Computed properties of FeNiS4 (P2/m)

The starting structure is that of CoTe2 (Pnnm), with Co replaced by equal parts of Fe and Ni and Te replaced by S in one ordered arrangement.

Method
The geometry is from LDA (VASP, 450 eV cutoff) under symmetry constraints. Values from the machine-learned potential MACE-MPA-0 follow a separate relaxation.

Computing times, on virtual CPUs of a shared server
Method | k-points | One run
LDA (VASP) | 9×12×7 | 4.4 min on 2 CPUs
MACE-MPA-0 | n/a | under 1 s on 1 CPU
One run is the wall time to compute the 6-atom cell from scratch, at fixed geometry with those k-points, plus any analysis of its bands, orbitals and charges, which differs between methods.

The density of states is a broadened average over interpolated bands, and can be 20% or more from the value at the Fermi level itself. The properties listed below are for a state with no moment on Fe or Ni. The formation energy's elemental references include the S8 molecule.

Structure
Monoclinic, P2/m (No. 10), with a = 4.446 Å, b = 3.387 Å, c = 5.362 Å, β = 91.3°
S 2m (0.205, 0, 0.385), 2n (0.688, 1/2, 0.124)
Fe 1h (1/2, 1/2, 1/2)
Ni 1a (0, 0, 0)

Properties
Formation energy (eV/atom): LDA gives −0.662, MACE-MPA-0 gives −0.362
Volume per atom (Å³): LDA gives 13.45, MACE-MPA-0 gives 14.02
Bulk modulus (GPa): LDA gives 159, MACE-MPA-0 gives 125
Density of states at E_F (states/eV per atom): LDA gives 0.56
Shear modulus (GPa): LDA gives 85, MACE-MPA-0 gives 74
Debye temperature from elasticity (K): LDA gives 575, MACE-MPA-0 gives 539
Highest phonon at Γ (cm⁻¹): LDA gives 433, MACE-MPA-0 gives 361

It has no band gap in LDA, and the states at the Fermi level are mainly Ni d, Fe d and S p.

Stability
At 0 K, LDA finds no imaginary vibration at the zone centre.